Relaxed structures: BiSbTe3

Hydrostatic pressure was applied to BiSbTe3. The atoms and the lattice relaxed at each pressure.

BiSbTe3 (Cc), at 0.5 GPa, relaxed in PBE (VASP):
{"group": "Cc", "cell": {"a": 11.524, "b": 8.091, "c": 7.806, "beta": 107.69}, "sites": [["Bi", "4a", 0.3264, 0.1462, 0.301], ["Sb", "4a", 0.1763, 0.3548, 0.714], ["Te", "4a", 0.0026, 0.3932, 0.2429], ["Te", "4a", 0.146, 0.0471, 0.9456], ["Te", "4a", 0.3487, 0.4608, 0.0465]]}

BiSbTe3 (Cc), at 1 GPa, relaxed in PBE (VASP):
{"group": "Cc", "cell": {"a": 11.423, "b": 8.004, "c": 7.779, "beta": 107.76}, "sites": [["Bi", "4a", 0.3268, 0.1481, 0.3042], ["Sb", "4a", 0.1759, 0.3524, 0.7111], ["Te", "4a", 0.003, 0.3911, 0.2431], ["Te", "4a", 0.1444, 0.0469, 0.947], ["Te", "4a", 0.3499, 0.4607, 0.0446]]}

BiSbTe3 (Cc), at 1.5 GPa, relaxed in PBE (VASP):
{"group": "Cc", "cell": {"a": 11.332, "b": 7.936, "c": 7.758, "beta": 107.84}, "sites": [["Bi", "4a", 0.3272, 0.1496, 0.3065], ["Sb", "4a", 0.1755, 0.3506, 0.7086], ["Te", "4a", 0.0034, 0.3893, 0.2435], ["Te", "4a", 0.1429, 0.0469, 0.9478], ["Te", "4a", 0.3511, 0.4602, 0.0435]]}
